Relaxed structures: Cd3Zn4SSe6

A uniaxial stress strained Cd3Zn4SSe6 along [010]. Positive strain is tensile. Indices refer to the conventional cell of the ordered crystal (Cm). The atoms and the rest of the lattice relaxed, so that the only stress is the imposed one.

Cd3Zn4SSe6 (Cm), relaxed in HSE06 (VASP):
{"group": "Cm", "cell": {"a": 13.742, "b": 4.113, "c": 12.434, "beta": 95.74}, "sites": [["Cd", "2a", 0.1429, 0, 0.5643], ["Cd", "2a", 0.2251, 0.5, 0.8599], ["Cd", "2a", 0.4949, 0.5, 0.9929], ["S", "2a", 0.3987, 0.5, 0.8056], ["Se", "2a", 0.0295, 0, 0.3803], ["Se", "2a", 0.1019, 0.5, 0.6832], ["Se", "2a", 0.1859, 0, 0.9799], ["Se", "2a", 0.246, 0.5, 0.2575], ["Se", "2a", 0.331, 0, 0.5331], ["Se", "2a", 0.4556, 0, 0.1144], ["Zn", "2a", 0.0682, 0.5, 0.2818], ["Zn", "2a", 0.2838, 0, 0.1566], ["Zn", "2a", 0.3585, 0.5, 0.4274], ["Zn", "2a", 0.428, 0, 0.713]]}

Cd3Zn4SSe6 (Cm), relaxed in PBEsol (VASP):
{"group": "Cm", "cell": {"a": 13.598, "b": 4.069, "c": 12.324, "beta": 95.77}, "sites": [["Cd", "2a", 0.1429, 0, 0.5637], ["Cd", "2a", 0.2258, 0.5, 0.8602], ["Cd", "2a", 0.4943, 0.5, 0.9919], ["S", "2a", 0.399, 0.5, 0.8043], ["Se", "2a", 0.0291, 0, 0.3796], ["Se", "2a", 0.1019, 0.5, 0.6836], ["Se", "2a", 0.1861, 0, 0.9809], ["Se", "2a", 0.2458, 0.5, 0.2581], ["Se", "2a", 0.3316, 0, 0.5331], ["Se", "2a", 0.4552, 0, 0.1145], ["Zn", "2a", 0.0682, 0.5, 0.2814], ["Zn", "2a", 0.2837, 0, 0.1577], ["Zn", "2a", 0.3584, 0.5, 0.4276], ["Zn", "2a", 0.4278, 0, 0.7133]]}

Cd3Zn4SSe6 (Cm), -0.75% uniaxial strain along [010], relaxed in HSE06 (VASP):
{"group": "Cm", "cell": {"a": 13.753, "b": 4.082, "c": 12.486, "beta": 95.92}, "sites": [["Cd", "2a", 0.143, 0, 0.5639], ["Cd", "2a", 0.2251, 0.5, 0.8595], ["Cd", "2a", 0.4951, 0.5, 0.9927], ["S", "2a", 0.3986, 0.5, 0.8059], ["Se", "2a", 0.0294, 0, 0.3806], ["Se", "2a", 0.1018, 0.5, 0.6834], ["Se", "2a", 0.1859, 0, 0.9801], ["Se", "2a", 0.2458, 0.5, 0.2578], ["Se", "2a", 0.331, 0, 0.5334], ["Se", "2a", 0.4555, 0, 0.1147], ["Zn", "2a", 0.0683, 0.5, 0.2816], ["Zn", "2a", 0.2838, 0, 0.1564], ["Zn", "2a", 0.3585, 0.5, 0.4272], ["Zn", "2a", 0.4281, 0, 0.7129]]}

Cd3Zn4SSe6 (Cm), -0.75% uniaxial strain along [010], relaxed in PBEsol (VASP):
{"group": "Cm", "cell": {"a": 13.61, "b": 4.038, "c": 12.376, "beta": 95.97}, "sites": [["Cd", "2a", 0.1431, 0, 0.5632], ["Cd", "2a", 0.2258, 0.5, 0.8598], ["Cd", "2a", 0.4946, 0.5, 0.9916], ["S", "2a", 0.3989, 0.5, 0.8047], ["Se", "2a", 0.0289, 0, 0.3799], ["Se", "2a", 0.1018, 0.5, 0.6838], ["Se", "2a", 0.1861, 0, 0.9812], ["Se", "2a", 0.2457, 0.5, 0.2584], ["Se", "2a", 0.3316, 0, 0.5335], ["Se", "2a", 0.4551, 0, 0.1147], ["Zn", "2a", 0.0682, 0.5, 0.2811], ["Zn", "2a", 0.2839, 0, 0.1575], ["Zn", "2a", 0.3584, 0.5, 0.4274], ["Zn", "2a", 0.428, 0, 0.7132]]}

Cd3Zn4SSe6 (Cm), -0.75% uniaxial strain along [010], relaxed in r2SCAN (VASP):
{"group": "Cm", "cell": {"a": 13.699, "b": 4.061, "c": 12.456, "beta": 95.96}, "sites": [["Cd", "2a", 0.1433, 0, 0.5632], ["Cd", "2a", 0.2253, 0.5, 0.8599], ["Cd", "2a", 0.4943, 0.5, 0.9919], ["S", "2a", 0.3986, 0.5, 0.8044], ["Se", "2a", 0.0292, 0, 0.3796], ["Se", "2a", 0.1014, 0.5, 0.6838], ["Se", "2a", 0.186, 0, 0.9818], ["Se", "2a", 0.2458, 0.5, 0.2586], ["Se", "2a", 0.3319, 0, 0.5331], ["Se", "2a", 0.4549, 0, 0.1154], ["Zn", "2a", 0.0685, 0.5, 0.2811], ["Zn", "2a", 0.2838, 0, 0.1575], ["Zn", "2a", 0.3591, 0.5, 0.4272], ["Zn", "2a", 0.4279, 0, 0.7126]]}

Cd3Zn4SSe6 (Cm), +0.75% uniaxial strain along [010], relaxed in HSE06 (VASP):
{"group": "Cm", "cell": {"a": 13.732, "b": 4.144, "c": 12.382, "beta": 95.55}, "sites": [["Cd", "2a", 0.1427, 0, 0.5647], ["Cd", "2a", 0.225, 0.5, 0.8603], ["Cd", "2a", 0.4947, 0.5, 0.9932], ["S", "2a", 0.3988, 0.5, 0.8053], ["Se", "2a", 0.0296, 0, 0.38], ["Se", "2a", 0.102, 0.5, 0.6829], ["Se", "2a", 0.186, 0, 0.9796], ["Se", "2a", 0.246, 0.5, 0.2573], ["Se", "2a", 0.3311, 0, 0.5328], ["Se", "2a", 0.4558, 0, 0.1141], ["Zn", "2a", 0.0682, 0.5, 0.2821], ["Zn", "2a", 0.2837, 0, 0.1569], ["Zn", "2a", 0.3584, 0.5, 0.4276], ["Zn", "2a", 0.4279, 0, 0.7133]]}

Cd3Zn4SSe6 (Cm), +0.75% uniaxial strain along [010], relaxed in PBEsol (VASP):
{"group": "Cm", "cell": {"a": 13.587, "b": 4.099, "c": 12.271, "beta": 95.57}, "sites": [["Cd", "2a", 0.1427, 0, 0.5641], ["Cd", "2a", 0.2257, 0.5, 0.8606], ["Cd", "2a", 0.4941, 0.5, 0.9922], ["S", "2a", 0.3992, 0.5, 0.804], ["Se", "2a", 0.0293, 0, 0.3793], ["Se", "2a", 0.102, 0.5, 0.6834], ["Se", "2a", 0.1862, 0, 0.9807], ["Se", "2a", 0.246, 0.5, 0.2579], ["Se", "2a", 0.3316, 0, 0.5328], ["Se", "2a", 0.4554, 0, 0.1142], ["Zn", "2a", 0.0682, 0.5, 0.2817], ["Zn", "2a", 0.2836, 0, 0.1579], ["Zn", "2a", 0.3584, 0.5, 0.4279], ["Zn", "2a", 0.4277, 0, 0.7133]]}

Cd3Zn4SSe6 (Cm), +0.75% uniaxial strain along [010], relaxed in r2SCAN (VASP):
{"group": "Cm", "cell": {"a": 13.68, "b": 4.123, "c": 12.353, "beta": 95.56}, "sites": [["Cd", "2a", 0.143, 0, 0.5641], ["Cd", "2a", 0.2252, 0.5, 0.8609], ["Cd", "2a", 0.4938, 0.5, 0.9924], ["S", "2a", 0.3988, 0.5, 0.8037], ["Se", "2a", 0.0295, 0, 0.379], ["Se", "2a", 0.1016, 0.5, 0.6835], ["Se", "2a", 0.186, 0, 0.9813], ["Se", "2a", 0.246, 0.5, 0.258], ["Se", "2a", 0.332, 0, 0.5325], ["Se", "2a", 0.4551, 0, 0.1149], ["Zn", "2a", 0.0685, 0.5, 0.2815], ["Zn", "2a", 0.2836, 0, 0.1579], ["Zn", "2a", 0.359, 0.5, 0.4275], ["Zn", "2a", 0.4278, 0, 0.7128]]}

Cd3Zn4SSe6 (Cm), +1.5% uniaxial strain along [010], relaxed in HSE06 (VASP):
{"group": "Cm", "cell": {"a": 13.722, "b": 4.175, "c": 12.329, "beta": 95.35}, "sites": [["Cd", "2a", 0.1426, 0, 0.5651], ["Cd", "2a", 0.2249, 0.5, 0.8607], ["Cd", "2a", 0.4945, 0.5, 0.9935], ["S", "2a", 0.3989, 0.5, 0.805], ["Se", "2a", 0.0298, 0, 0.3797], ["Se", "2a", 0.1021, 0.5, 0.6827], ["Se", "2a", 0.1861, 0, 0.9793], ["Se", "2a", 0.2461, 0.5, 0.2571], ["Se", "2a", 0.3311, 0, 0.5325], ["Se", "2a", 0.4559, 0, 0.1139], ["Zn", "2a", 0.0682, 0.5, 0.2824], ["Zn", "2a", 0.2836, 0, 0.1571], ["Zn", "2a", 0.3584, 0.5, 0.4278], ["Zn", "2a", 0.4278, 0, 0.7134]]}

Cd3Zn4SSe6 (Cm), +1.5% uniaxial strain along [010], relaxed in PBEsol (VASP):
{"group": "Cm", "cell": {"a": 13.576, "b": 4.13, "c": 12.218, "beta": 95.36}, "sites": [["Cd", "2a", 0.1426, 0, 0.5646], ["Cd", "2a", 0.2257, 0.5, 0.861], ["Cd", "2a", 0.4939, 0.5, 0.9925], ["S", "2a", 0.3993, 0.5, 0.8036], ["Se", "2a", 0.0294, 0, 0.379], ["Se", "2a", 0.102, 0.5, 0.6832], ["Se", "2a", 0.1862, 0, 0.9804], ["Se", "2a", 0.2461, 0.5, 0.2576], ["Se", "2a", 0.3316, 0, 0.5325], ["Se", "2a", 0.4555, 0, 0.114], ["Zn", "2a", 0.0682, 0.5, 0.282], ["Zn", "2a", 0.2835, 0, 0.1581], ["Zn", "2a", 0.3583, 0.5, 0.4282], ["Zn", "2a", 0.4276, 0, 0.7134]]}

Cd3Zn4SSe6 (Cm), +1.5% uniaxial strain along [010], relaxed in r2SCAN (VASP):
{"group": "Cm", "cell": {"a": 13.67, "b": 4.153, "c": 12.299, "beta": 95.36}, "sites": [["Cd", "2a", 0.1428, 0, 0.5645], ["Cd", "2a", 0.2251, 0.5, 0.8613], ["Cd", "2a", 0.4936, 0.5, 0.9927], ["S", "2a", 0.3988, 0.5, 0.8034], ["Se", "2a", 0.0297, 0, 0.3787], ["Se", "2a", 0.1017, 0.5, 0.6833], ["Se", "2a", 0.1861, 0, 0.9812], ["Se", "2a", 0.2462, 0.5, 0.2578], ["Se", "2a", 0.332, 0, 0.5321], ["Se", "2a", 0.4552, 0, 0.1146], ["Zn", "2a", 0.0685, 0.5, 0.2816], ["Zn", "2a", 0.2836, 0, 0.1582], ["Zn", "2a", 0.3591, 0.5, 0.4277], ["Zn", "2a", 0.4276, 0, 0.7129]]}

Cd3Zn4SSe6 (Cm), +1.5% uniaxial strain along [010], other dimensions held, relaxed in HSE06 (VASP):
{"group": "Cm", "cell": {"a": 13.743, "b": 4.175, "c": 12.435, "beta": 95.74}, "sites": [["Cd", "2a", 0.1425, 0, 0.5653], ["Cd", "2a", 0.225, 0.5, 0.8607], ["Cd", "2a", 0.4945, 0.5, 0.9938], ["S", "2a", 0.3989, 0.5, 0.8053], ["Se", "2a", 0.0299, 0, 0.3799], ["Se", "2a", 0.1021, 0.5, 0.6826], ["Se", "2a", 0.186, 0, 0.979], ["Se", "2a", 0.2462, 0.5, 0.2568], ["Se", "2a", 0.331, 0, 0.5325], ["Se", "2a", 0.4559, 0, 0.114], ["Zn", "2a", 0.0682, 0.5, 0.2824], ["Zn", "2a", 0.2835, 0, 0.1567], ["Zn", "2a", 0.3585, 0.5, 0.4278], ["Zn", "2a", 0.4279, 0, 0.7132]]}

Cd3Zn4SSe6 (Cm), +1.5% uniaxial strain along [010], other dimensions held, relaxed in PBEsol (VASP):
{"group": "Cm", "cell": {"a": 13.598, "b": 4.13, "c": 12.324, "beta": 95.77}, "sites": [["Cd", "2a", 0.1426, 0, 0.5648], ["Cd", "2a", 0.2256, 0.5, 0.8609], ["Cd", "2a", 0.4939, 0.5, 0.9928], ["S", "2a", 0.3992, 0.5, 0.804], ["Se", "2a", 0.0295, 0, 0.3792], ["Se", "2a", 0.102, 0.5, 0.683], ["Se", "2a", 0.1862, 0, 0.9801], ["Se", "2a", 0.2461, 0.5, 0.2573], ["Se", "2a", 0.3316, 0, 0.5324], ["Se", "2a", 0.4555, 0, 0.1141], ["Zn", "2a", 0.0682, 0.5, 0.2822], ["Zn", "2a", 0.2835, 0, 0.1577], ["Zn", "2a", 0.3584, 0.5, 0.4279], ["Zn", "2a", 0.4276, 0, 0.7135]]}

Cd3Zn4SSe6 (Cm), +1.5% uniaxial strain along [010], other dimensions held, relaxed in r2SCAN (VASP):
{"group": "Cm", "cell": {"a": 13.688, "b": 4.153, "c": 12.402, "beta": 95.76}, "sites": [["Cd", "2a", 0.1428, 0, 0.5647], ["Cd", "2a", 0.2251, 0.5, 0.8613], ["Cd", "2a", 0.4936, 0.5, 0.9931], ["S", "2a", 0.3989, 0.5, 0.8038], ["Se", "2a", 0.0297, 0, 0.3789], ["Se", "2a", 0.1018, 0.5, 0.6831], ["Se", "2a", 0.1861, 0, 0.9808], ["Se", "2a", 0.2462, 0.5, 0.2575], ["Se", "2a", 0.332, 0, 0.5321], ["Se", "2a", 0.4552, 0, 0.1147], ["Zn", "2a", 0.0685, 0.5, 0.2818], ["Zn", "2a", 0.2835, 0, 0.1577], ["Zn", "2a", 0.359, 0.5, 0.4276], ["Zn", "2a", 0.4278, 0, 0.7129]]}
